Relaxed structures: NiO2

One point defect at a time was put into NiO2: O vacancy; Ni vacancy; F interstitial. The perfect cell has 27 atoms. Its lattice was held, and the atoms relaxed.

A neutral O vacancy in NiO2 (P-3m1), 27-atom cell, relaxed in PBE+D3(BJ):
{"group": "R3m", "cell": {"a": 8.442, "c": 13.283}, "sites": [["Ni", "9b", 0.2195, 0.1098, 0.9434], ["Ni", "9b", 0.2219, 0.4437, 0.9446], ["Ni", "9b", 0.2219, 0.1109, 0.6111], ["O", "3a", 0, 0, 0.3484], ["O", "3a", 0, 0, 0.6824], ["O", "9b", 0.1089, 0.2177, 0.8754], ["O", "9b", 0.109, 0.218, 0.5393], ["O", "9b", 0.1109, 0.2218, 0.2067], ["O", "18c", 0.0017, 0.3347, 0.6819]]}

A neutral Ni vacancy in NiO2 (P-3m1), 27-atom cell, spin-polarized, relaxed in PBE+D3(BJ):
{"group": "R-3m", "cell": {"a": 8.442, "c": 13.283}, "sites": [["Ni", "6c", 0, 0, 0.3308], ["Ni", "18f", 0, 0.3295, 0], ["O", "18h", 0.0952, 0.5476, 0.7397], ["O", "18h", 0.1089, 0.5545, 0.4061], ["O", "18h", 0.11, 0.2199, 0.4027]]}

A neutral F interstitial in NiO2 (P-3m1), 27-atom cell, spin-polarized, relaxed in PBE+D3(BJ):
{"group": "C2/m", "cell": {"a": 10.108, "b": 8.442, "c": 6.585, "beta": 103.42}, "sites": [["F", "2a", 0, 0, 0], ["Ni", "2c", 0, 0, 0.5], ["Ni", "4h", 0, 0.3344, 0.5], ["Ni", "4i", 0.1566, 0.5, 0.8327], ["Ni", "8j", 0.1731, 0.1691, 0.8253], ["O", "4i", 0.0235, 0.5, 0.3233], ["O", "4i", 0.1705, 0, 0.0022], ["O", "4i", 0.1858, 0, 0.6399], ["O", "8j", 0.0114, 0.1676, 0.3191], ["O", "8j", 0.1461, 0.3275, 0.0135], ["O", "8j", 0.1809, 0.3382, 0.6498]]}
